Computed properties of K4CuAgSbBi (Cm)

This crystal was modelled from K4Cu2SbBi (Amm2) by replacing 50% of the Cu by Ag in an ordered pattern.

Method
r2SCAN: meta-GGA DFT (VASP), gave the structure
HSE06: hybrid DFT (VASP), at the r2SCAN geometry
PBEsol: plane-wave DFT (GPAW), relaxed for itself

Computing times, on virtual CPUs of a shared Intel Xeon server
Method | k-points | One run
r2SCAN (VASP) | 4×4×4 | not given
PBEsol (GPAW) | 4×4×4 | 2.6 min on 2 CPUs
mBJ (VASP) | 4×4×4 | not given
HSE06 (VASP) | 3×3×3 | not given
DD-r2SCANH (VASP) | 3×3×3 | not given
One run is the wall time to compute the 8-atom cell from scratch, at fixed geometry with those k-points, plus any analysis of its bands, orbitals and charges, which differs between methods. One run of DD-r2SCANH (VASP) leaves out the run for its permittivity.

Spin-orbit coupling is left out of the properties listed below, though the crystal holds Bi and Sb.

Properties
Band gap (eV): r2SCAN gives 1.32, HSE06 gives 1.54, PBEsol gives 1.04
Formation energy (eV/atom): r2SCAN gives −0.412, PBEsol gives −0.296
Volume per atom (Å³): r2SCAN gives 34.11, PBEsol gives 32.93
Bulk modulus (GPa): r2SCAN gives 19, PBEsol gives 19

In r2SCAN the gap is indirect; the valence edge is mainly Bi p, Cu d and Sb p.

Stability
At 0 K, PBEsol finds no imaginary vibration at the zone centre.

Structure
The crystal is monoclinic (Cm). Its primitive cell in JSON:
{"lattice_angstrom": [[6.2961, 0.0, 0.1017], [0.0633, 5.2972, 4.0917], [0.0633, -5.2972, 4.0917]], "species": ["K", "K", "K", "K", "Ag", "Cu", "Sb", "Bi"], "fractional": [[0.0011, 0.1782, 0.8425], [0.0011, 0.8425, 0.1782], [0.4991, 0.4888, 0.1433], [0.4991, 0.1433, 0.4888], [0.2625, 0.6678, 0.6678], [0.7388, 0.6708, 0.6708], [0.5122, 0.9286, 0.9286], [0.9861, 0.4114, 0.4114]]}